Relaxed structures: Hf2CoCuGe2

Films of Hf2CoCuGe2 with (11-20) faces were cut to different thicknesses. Each has the bulk's composition, and bare surfaces. Indices refer to the conventional cell of the ordered crystal (R3m). On the cubic axes of the simpler crystal in which Co and Cu aren't told apart, (11-20) is of the type {110}. The in-plane lattice was held at the bulk's, and all atoms relaxed.

The (11-20) surface of Hf2CoCuGe2 (R3m), 4.1 Å film, relaxed in PBEsol:
12
Lattice="7.1303 0.0002 0 -2.3785 6.7243 0 0 0 15.0591" pbc="T T F"
Cu 3.546 2.558 6.223
Ge 1.148 1.632 6.433
Ge 3.587 5.083 6.534
Hf -1.062 3.344 6.604
Co -1.251 5.917 6.575
Hf 1.156 6.683 6.815
Hf 2.345 3.321 8.244
Ge 4.777 1.72 8.525
Co -0.062 2.555 8.484
Hf -2.252 6.706 8.455
Ge -0.041 4.994 8.626
Cu 2.357 5.92 8.836

The (11-20) surface of Hf2CoCuGe2 (R3m), 6.2 Å film, relaxed in PBEsol:
18
Lattice="7.1303 0.0002 0 -2.3785 6.7243 0 0 0 17.1182" pbc="T T F"
Cu 3.531 2.56 6.431
Ge 1.224 1.631 6.49
Hf -1.092 3.366 6.507
Ge 3.665 4.998 6.548
Hf 1.12 6.698 6.527
Co -1.195 5.899 6.59
Hf 0.064 0.06 8.559
Ge 4.737 1.716 8.559
Co -0.126 2.613 8.559
Hf 2.285 3.303 8.559
Ge -0.076 5.048 8.559
Cu 2.36 5.879 8.559
Co -1.195 5.899 10.529
Ge 1.224 1.631 10.628
Hf -1.092 3.366 10.611
Ge 3.665 4.998 10.57
Hf 1.12 6.698 10.591
Cu 3.531 2.56 10.687

The (11-20) surface of Hf2CoCuGe2 (R3m), 8.2 Å film, relaxed in PBEsol:
24
Lattice="7.1303 0.0002 0 -2.3785 6.7243 0 0 0 19.1773" pbc="T T F"
Cu 3.539 2.54 6.469
Hf -1.115 3.402 6.513
Ge 3.622 5.039 6.494
Hf 1.168 6.645 6.492
Ge 1.271 1.576 6.593
Co -1.176 5.889 6.62
Ge 4.767 1.703 8.511
Co -0.047 2.569 8.51
Hf 2.286 3.363 8.535
Hf 0.029 0.025 8.583
Ge -0.065 5.054 8.565
Cu 2.349 5.904 8.588
Hf 3.475 0.001 10.642
Ge 1.124 1.692 10.612
Cu 3.538 2.542 10.589
Hf -1.16 3.387 10.594
Ge 3.578 5.065 10.667
Co -1.237 5.931 10.667
Co 0.013 2.526 12.557
Ge 0.082 4.939 12.584
Hf 0.074 0.04 12.664
Ge 4.811 1.677 12.684
Hf 2.358 3.283 12.685
Cu 2.35 5.902 12.708
